Relaxed structures: SnO

In a sheet of SnO, every Sn atom was replaced by Ni, Cu, Zn or Pb. Each began in the structure of SnO, and the atoms and the in-plane lattice relaxed within its symmetry.

A sheet of NiO, spin-polarized, relaxed in PBE (VASP):
4
Lattice="3.8302 0 0 0 3.8302 0 0 0 15.2049" pbc="T T F"
O 0 0 7.602
Ni 1.915 0 7.602
Ni 0 1.915 7.602
O 1.915 1.915 7.602

A sheet of ZnO, unstable to distortion according to a learned potential, relaxed in PBE (VASP):
4
Lattice="4.0393 0 0 0 4.0393 0 0 0 15.1851" pbc="T T F"
O 0 0 7.593
Zn 2.02 0 7.592
Zn 0 2.02 7.593
O 2.02 2.02 7.593

A sheet of PbO, relaxed in PBE (VASP):
4
Lattice="4.0477 0 0 0 4.0477 0 0 0 15.4237" pbc="T T F"
Pb 2.024 0 6.514
O 0 0 7.712
O 2.024 2.024 7.712
Pb 0 2.024 8.91

A sheet of CuO, held on the lattice of SnO, relaxed in PBE (VASP):
4
Lattice="3.8495 0 0 0 3.8495 0 0 0 15.3239" pbc="T T F"
Cu 1.925 0 7.388
O 0 0 7.662
O 1.925 1.925 7.662
Cu 0 1.925 7.936
